Tetragonal CuIn2AsTe2 from first principles

The starting structure is a calculated one, made by putting other elements into a structure from the Materials Project or the Crystallography Open Database and relaxing it with the learned potential PET-OMat.

Method
The geometry is from r2SCAN (our DFT code, 500 eV cutoff) under symmetry constraints. Single-point runs followed with the hybrid HSE06 (VASP).

Computing times, on virtual CPUs of a shared AMD EPYC server
Method | k-points | One run
r2SCAN (our DFT code) | 6×6×6 | 66 s on 1 CPU
r2SCAN+D3(BJ)-ATM (our DFT code) | 6×6×6 | 35 s on 1 CPU
B3PW91 (VASP) | 4×4×4 | not given
HSE06 (VASP) | 4×4×4 | not given
One run is the wall time to compute the 6-atom cell from scratch, at fixed geometry with those k-points, plus any analysis of its bands, orbitals and charges, which differs between methods.

Spin-orbit coupling is left out of the properties listed below, though the crystal holds Te. For the thermal conductivity, force constants were fitted to randomly displaced supercells, with k-meshes of their own, for the phonons' Boltzmann equation with three-phonon, four-phonon and isotope scattering. The crystal is perfect, ordered and at its 0 K volume, and conduction and scattering by electrons are left out. With r2SCAN or PBEsol, half of about 90 measured crystals came within a fifth and nine in ten within a factor of 2, not counting the softest and most anharmonic, for which no value is given. Where a gap was too narrow for Born charges, long-range dipole forces are left out, which in tests changed a value by up to about 10%. A learned potential lacks long-range dipole forces, and is typically 10 to 25% from DFT.

Structure
The crystal is tetragonal (I-4m2). Its primitive cell in JSON:
{"lattice_angstrom": [[0.0, -4.3826, 0.0], [-4.3826, 0.0, 0.0], [2.1913, -2.1913, -9.286]], "species": ["Cu", "As", "In", "In", "Te", "Te"], "fractional": [[0.0, 0.0, 0.0], [0.25, 0.25, 0.5], [0.3308, 0.6692, 0.3384], [0.6692, 0.3308, 0.6616], [0.5737, 0.9263, 0.8526], [0.9263, 0.5737, 0.1474]]}

Properties
Property | r2SCAN | HSE06
Band gap (eV) | 0.09 | 0.58
Formation energy (eV/atom) | −0.371 | n/a
Volume per atom (Å³) | 29.73 | n/a
Mean lattice thermal conductivity at 300 K (W/(m K)) | 8.78 | n/a

The r2SCAN gap is so narrow that the bands may be crossed or inverted. VdW-DF2 in the program VASP disagrees on the volume per atom, giving 33.83 Å³. The machine-learned potential PET-OMAD-S disagrees on the formation energy, giving −0.208 eV/atom.

Stability
At 0 K, r2SCAN finds no imaginary vibration at the zone centre.